Relaxed structures: Ta2WCN2

One point defect at a time was put into Ta2WCN2: Ta vacancy (6-fold site); W vacancy. The perfect cell has 36 atoms. Its lattice was held, and the atoms relaxed.

Ta2WCN2 (P1), relaxed in r2SCAN:
36
Lattice="-2.578 5.7714 4.4727 -5.2282 -5.7714 -0.0417 2.6502 -5.7714 4.5145" pbc="T T T"
W -2.582 -4.328 1.484
W -2.582 -1.442 1.484
C -1.043 -2.886 1.75
C -1.043 0 1.75
N -3.607 -8.657 2.705
N -3.607 -5.772 2.705
N -3.607 -2.886 2.705
N -3.607 0 2.705
Ta -5.21 -4.328 2.948
Ta -5.21 -1.443 2.948
Ta 0.018 -4.328 2.99
Ta 0.018 -1.443 2.99
Ta -2.565 -8.658 4.446
Ta -2.565 -5.772 4.446
Ta -2.565 -2.886 4.446
Ta -2.565 -0.001 4.446
Ta -2.565 2.885 4.446
N -0.533 -8.657 4.516
N -0.533 -5.772 4.516
N -5.761 -2.886 4.474
N -0.533 -2.886 4.516
N -5.761 0 4.474
N -0.533 0 4.516
W -5.16 -4.328 5.957
W 0.068 -4.328 5.999
W -5.16 -1.442 5.957
W 0.068 -1.442 5.999
C -3.621 -8.657 6.222
C -3.621 -5.771 6.222
C -3.621 -2.886 6.222
C -3.621 0 6.222
N -0.957 -2.886 7.22
N -0.957 0 7.22
Ta -2.56 -4.328 7.462
Ta -2.56 -1.443 7.462
Ta -5.143 -5.772 8.919

Ta2WCN2 (P1), relaxed in PBEsol:
36
Lattice="-2.5644 5.7459 4.4487 -5.2064 -5.7459 -0.0449 2.642 -5.7459 4.4936" pbc="T T T"
W -2.573 -4.309 1.475
W -2.573 -1.436 1.475
C -1.043 -2.873 1.748
C -1.043 0 1.748
N -3.592 -8.619 2.682
N -3.592 -5.746 2.682
N -3.592 -2.873 2.682
N -3.592 0 2.682
Ta -5.186 -4.309 2.93
Ta -5.186 -1.436 2.93
Ta 0.021 -4.309 2.975
Ta 0.021 -1.436 2.975
Ta -2.55 -8.619 4.42
Ta -2.55 -5.746 4.42
Ta -2.55 -2.873 4.42
Ta -2.55 -0.001 4.42
Ta -2.55 2.872 4.42
N -0.521 -8.619 4.495
N -0.521 -5.746 4.495
N -5.727 -2.873 4.45
N -0.521 -2.873 4.495
N -5.727 0 4.45
N -0.521 0 4.495
W -5.137 -4.309 5.924
W -5.137 -1.436 5.924
W 0.069 -4.309 5.968
W 0.069 -1.436 5.968
C -3.607 -8.619 6.196
C -3.607 -5.746 6.196
C -3.607 -2.873 6.196
C -3.607 0 6.196
N -0.95 -2.873 7.175
N -0.95 0 7.175
Ta -2.544 -4.309 7.424
Ta -2.544 -1.436 7.424
Ta -5.114 -5.746 8.869

A neutral Ta vacancy (6-fold site) in Ta2WCN2 (P1), 36-atom cell, relaxed in r2SCAN:
35
Lattice="-2.578 5.7714 4.4727 -5.2282 -5.7714 -0.0417 2.6502 -5.7714 4.5145" pbc="T T T"
Ta 0.001 -0.016 0.009
W -2.593 -4.328 1.528
W -2.594 -1.447 1.454
C -1.014 -2.861 1.725
C -1.11 -0.006 1.74
N -3.603 -8.638 2.734
N -3.546 -5.803 2.667
N -3.554 -2.858 2.66
N -3.606 -0.018 2.696
Ta -5.209 -1.575 2.947
Ta 0.013 -4.288 2.992
Ta 0.026 -1.317 2.984
Ta -2.584 -5.785 4.424
Ta -2.573 -2.87 4.411
Ta -2.513 -0.009 4.419
Ta -2.512 2.898 4.431
N -0.553 -8.689 4.523
Ta -2.59 -8.646 4.484
N -0.564 -5.772 4.491
N -0.556 -2.851 4.494
N -5.729 -2.839 4.547
N -5.766 -0.001 4.495
N -0.507 -0.039 4.58
W -5.198 -4.327 5.925
W 0.086 -4.326 5.981
W -5.137 -1.442 5.975
W 0.027 -1.439 6.013
C -3.697 -8.654 6.224
C -3.629 -5.788 6.221
C -3.611 -2.911 6.21
C -3.582 0.015 6.195
N -0.961 -2.903 7.228
N -0.961 0.018 7.258
Ta -2.561 -4.369 7.468
Ta -2.565 -1.445 7.462

A neutral Ta vacancy (6-fold site) in Ta2WCN2 (P1), 36-atom cell, relaxed in PBEsol:
35
Lattice="-2.5644 5.7459 4.4487 -5.2064 -5.7459 -0.0449 2.642 -5.7459 4.4936" pbc="T T T"
Ta 0.002 -0.013 0.012
W -2.583 -1.44 1.445
W -2.586 -4.308 1.514
C -1.015 -2.847 1.723
C -1.104 0.001 1.745
N -3.539 -5.772 2.646
N -3.545 -2.849 2.639
N -3.586 -8.6 2.71
N -3.592 -0.019 2.674
Ta -5.184 -1.56 2.93
Ta 0.016 -4.27 2.978
Ta 0.031 -1.317 2.971
Ta -2.571 -5.758 4.397
Ta -2.559 -2.858 4.385
Ta -2.498 -0.007 4.392
Ta -2.498 2.883 4.404
Ta -2.575 -8.61 4.463
N -0.54 -8.649 4.499
N -0.55 -5.746 4.471
N -5.693 -2.833 4.516
N -0.541 -2.839 4.474
N -5.732 -0.005 4.468
N -0.492 -0.033 4.552
W -5.172 -4.309 5.89
W -5.114 -1.435 5.941
W 0.081 -4.307 5.951
W 0.03 -1.434 5.982
C -3.677 -8.622 6.204
C -3.613 -5.764 6.194
C -3.595 -2.898 6.184
C -3.569 0.015 6.168
N -0.956 -2.889 7.185
N -0.953 0.017 7.213
Ta -2.545 -4.349 7.43
Ta -2.549 -1.438 7.424

A neutral W vacancy in Ta2WCN2 (P1), 36-atom cell, relaxed in r2SCAN:
35
Lattice="-2.578 5.7714 4.4727 -5.2282 -5.7714 -0.0417 2.6502 -5.7714 4.5145" pbc="T T T"
W -2.576 -1.522 1.488
C -1.009 -2.846 1.788
C -1.029 0.001 1.75
N -3.589 -8.637 2.709
N -3.666 -5.832 2.717
N -3.667 -2.816 2.719
N -3.618 0.011 2.732
Ta -5.234 -1.439 2.938
Ta -5.141 -4.327 2.966
Ta 0.012 -4.331 2.954
Ta 0.021 -1.443 3.031
Ta -2.53 -8.632 4.425
Ta -2.575 -5.779 4.391
Ta -2.583 -2.87 4.4
N -5.773 -0.061 4.419
N -0.536 -8.591 4.463
N -0.537 -5.767 4.51
N -5.778 -2.882 4.477
N -0.541 -2.915 4.524
Ta -2.578 -0.016 4.48
N -0.551 0.015 4.537
Ta -2.574 2.9 4.486
W 0.058 -4.359 6.004
W -5.161 -4.299 5.959
W 0.071 -1.457 6
W -5.151 -1.361 5.95
C -3.609 -8.685 6.205
C -3.617 -5.763 6.184
C -3.609 -2.875 6.197
C -3.594 -0.033 6.257
N -0.952 -2.921 7.244
N -0.931 -0.001 7.224
Ta -2.602 -4.328 7.514
Ta -2.533 -1.446 7.455
Ta -5.116 -5.791 8.91

A neutral W vacancy in Ta2WCN2 (P1), 36-atom cell, relaxed in PBEsol:
35
Lattice="-2.5644 5.7459 4.4487 -5.2064 -5.7459 -0.0449 2.642 -5.7459 4.4936" pbc="T T T"
W -2.569 -1.514 1.478
C -1.03 -0.002 1.748
C -1.018 -2.843 1.785
N -3.575 -8.598 2.686
N -3.647 -5.803 2.687
N -3.647 -2.809 2.691
N -3.601 0.007 2.706
Ta -5.119 -4.308 2.943
Ta 0.019 -4.311 2.948
Ta -5.209 -1.434 2.919
Ta 0.022 -1.437 3.015
Ta -2.514 -8.597 4.402
N -0.521 -8.556 4.447
Ta -2.56 -5.75 4.362
Ta -2.568 -2.86 4.375
N -5.736 -0.058 4.4
Ta -7.727 -0.016 4.37
N -0.523 -5.745 4.491
N -5.744 -2.869 4.451
N -0.528 -2.899 4.506
Ta -2.567 -0.01 4.456
N -0.539 0.014 4.515
Ta -2.562 2.883 4.46
W -5.139 -4.28 5.925
W -5.131 -1.358 5.915
W 0.06 -4.339 5.974
W 0.072 -1.449 5.969
C -3.597 -8.645 6.179
C -3.601 -5.737 6.157
C -3.595 -2.861 6.172
C -3.591 -0.023 6.232
N -0.944 -2.903 7.198
N -0.924 -0.002 7.181
Ta -2.519 -1.438 7.416
Ta -2.578 -4.309 7.475
